Relaxed structures: GaSe

In GaSe, one Se atom in 16 was replaced by Fe or Co. All runs used one cell of 32 atoms, in which the atoms and the lattice relaxed.

GaSe (P63/mmc), relaxed in HSE06+D3(BJ):
{"group": "P6_3/mmc", "cell": {"a": 3.727, "c": 15.722}, "sites": [["Ga", "4f", "1/3", "2/3", 0.1727], ["Se", "4f", "1/3", "2/3", 0.5991]]}

Fe substituting for Se in GaSe (P63/mmc), 1 in 16, spin-polarized, relaxed in r2SCAN+D3(BJ):
{"group": "P3m1", "cell": {"a": 7.479, "c": 15.633}, "sites": [["Fe", "1a", 0, 0, 0.5575], ["Ga", "1a", 0, 0, 0.1745], ["Ga", "1a", 0, 0, 0.3287], ["Ga", "1c", "2/3", "1/3", 0.6681], ["Ga", "1c", "2/3", "1/3", 0.8223], ["Ga", "3d", 0.0023, 0.5012, 0.1809], ["Ga", "3d", 0.1495, 0.299, 0.6639], ["Ga", "3d", 0.1628, 0.3256, 0.8203], ["Ga", "3d", 0.5007, 0.0013, 0.3369], ["Se", "1a", 0, 0, 0.9014], ["Se", "1c", "2/3", "1/3", 0.1085], ["Se", "1c", "2/3", "1/3", 0.4097], ["Se", "3d", 0.0019, 0.501, 0.5981], ["Se", "3d", 0.0022, 0.5011, 0.894], ["Se", "3d", 0.1622, 0.3244, 0.4108], ["Se", "3d", 0.1683, 0.3367, 0.1048]]}

Fe substituting for Se in GaSe (P63/mmc), 1 in 16, spin-polarized, relaxed in rVV10 (doubtful):
{"group": "P3m1", "cell": {"a": 7.665, "c": 15.648}, "sites": [["Fe", "1a", 0, 0, 0.5595], ["Ga", "1a", 0, 0, 0.1714], ["Ga", "1a", 0, 0, 0.3284], ["Ga", "1c", "2/3", "1/3", 0.6678], ["Ga", "1c", "2/3", "1/3", 0.8243], ["Ga", "3d", 0.0031, 0.5016, 0.1791], ["Ga", "3d", 0.1466, 0.2932, 0.6617], ["Ga", "3d", 0.1619, 0.3238, 0.8216], ["Ga", "3d", 0.5005, 0.001, 0.3383], ["Se", "1a", 0, 0, 0.9057], ["Se", "1c", "2/3", "1/3", 0.1057], ["Se", "1c", "2/3", "1/3", 0.412], ["Se", "3d", 0.0011, 0.5006, 0.5973], ["Se", "3d", 0.0033, 0.5017, 0.8963], ["Se", "3d", 0.161, 0.3221, 0.4132], ["Se", "3d", 0.1687, 0.3374, 0.1009]]}

Co substituting for Se in GaSe (P63/mmc), 1 in 16, spin-polarized, relaxed in r2SCAN+D3(BJ):
{"group": "P3m1", "cell": {"a": 7.474, "c": 15.618}, "sites": [["Co", "1a", 0, 0, 0.5629], ["Ga", "1a", 0, 0, 0.1751], ["Ga", "1a", 0, 0, 0.3294], ["Ga", "1c", "2/3", "1/3", 0.6673], ["Ga", "1c", "2/3", "1/3", 0.8212], ["Ga", "3d", 0.0029, 0.5014, 0.1813], ["Ga", "3d", 0.1478, 0.2956, 0.6629], ["Ga", "3d", 0.1616, 0.3232, 0.8196], ["Ga", "3d", 0.5002, 0.0005, 0.3374], ["Se", "1a", 0, 0, 0.9022], ["Se", "1c", "2/3", "1/3", 0.1091], ["Se", "1c", "2/3", "1/3", 0.4098], ["Se", "3d", 0.0023, 0.5011, 0.598], ["Se", "3d", 0.0028, 0.5014, 0.8925], ["Se", "3d", 0.1621, 0.3242, 0.4112], ["Se", "3d", 0.1683, 0.3366, 0.1049]]}

Co substituting for Se in GaSe (P63/mmc), 1 in 16, spin-polarized, relaxed in rVV10:
{"group": "P3m1", "cell": {"a": 7.658, "c": 15.677}, "sites": [["Co", "1a", 0, 0, 0.5665], ["Ga", "1a", 0, 0, 0.1723], ["Ga", "1a", 0, 0, 0.3291], ["Ga", "1c", "2/3", "1/3", 0.6668], ["Ga", "1c", "2/3", "1/3", 0.8231], ["Ga", "3d", 0.0028, 0.5014, 0.1788], ["Ga", "3d", 0.1466, 0.2932, 0.6622], ["Ga", "3d", 0.1617, 0.3234, 0.8217], ["Ga", "3d", 0.5002, 0.0004, 0.3375], ["Se", "1a", 0, 0, 0.9059], ["Se", "1c", "2/3", "1/3", 0.1051], ["Se", "1c", "2/3", "1/3", 0.411], ["Se", "3d", 0.0022, 0.5011, 0.5971], ["Se", "3d", 0.0029, 0.5014, 0.8958], ["Se", "3d", 0.1618, 0.3235, 0.4126], ["Se", "3d", 0.1684, 0.3368, 0.1009]]}
